Relaxed structures: TiPdSi2

A uniaxial stress strained TiPdSi2 along [100]. Positive strain is tensile. Indices refer to the conventional cell of the ordered crystal (Pmn21). The atoms and the rest of the lattice relaxed, so that the only stress is the imposed one.

TiPdSi2 (Pmn21), +1% uniaxial strain along [100], relaxed in PBE (VASP):
{"group": "Pmn2_1", "cell": {"a": 3.955, "b": 5.823, "c": 5.076}, "sites": [["Pd", "2a", 0, 0.5953, 0.135], ["Si", "2a", 0, 0.2104, 0.8571], ["Si", "2a", 0, 0.6805, 0.6443], ["Ti", "2a", 0, 0.0847, 0.3636]]}

TiPdSi2 (Pmn21), +2% uniaxial strain along [100], relaxed in PBE (VASP):
{"group": "Pmn2_1", "cell": {"a": 3.994, "b": 5.784, "c": 5.068}, "sites": [["Pd", "2a", 0, 0.5957, 0.1353], ["Si", "2a", 0, 0.2105, 0.8574], ["Si", "2a", 0, 0.6794, 0.6436], ["Ti", "2a", 0, 0.0857, 0.3637]]}

TiPdSi2 (Pmn21), +3% uniaxial strain along [100], relaxed in PBE (VASP):
{"group": "Pmn2_1", "cell": {"a": 4.033, "b": 5.748, "c": 5.06}, "sites": [["Pd", "2a", 0, 0.5961, 0.1354], ["Si", "2a", 0, 0.2105, 0.8579], ["Si", "2a", 0, 0.6783, 0.6429], ["Ti", "2a", 0, 0.0867, 0.3638]]}

TiPdSi2 (Pmn21), +3% uniaxial strain along [100], other dimensions held, relaxed in PBE (VASP):
{"group": "Pmn2_1", "cell": {"a": 4.033, "b": 5.865, "c": 5.082}, "sites": [["Pd", "2a", 0, 0.5943, 0.1355], ["Si", "2a", 0, 0.2113, 0.8571], ["Si", "2a", 0, 0.6802, 0.6438], ["Ti", "2a", 0, 0.0843, 0.3635]]}
